Relaxed structures: Ta

Hydrostatic pressure was applied to Ta. The atoms and the lattice relaxed at each pressure.

Ta (Im-3m), at 4 GPa, relaxed in PBE (CP2K):
{"group": "Im-3m", "cell": {"a": 3.291}, "sites": [["Ta", "2a", 0, 0, 0]]}

Ta (Im-3m), at 8 GPa, relaxed in PBE (CP2K):
{"group": "Im-3m", "cell": {"a": 3.27}, "sites": [["Ta", "2a", 0, 0, 0]]}

Ta (Im-3m), at 12 GPa, relaxed in PBE (CP2K):
{"group": "Im-3m", "cell": {"a": 3.251}, "sites": [["Ta", "2a", 0, 0, 0]]}
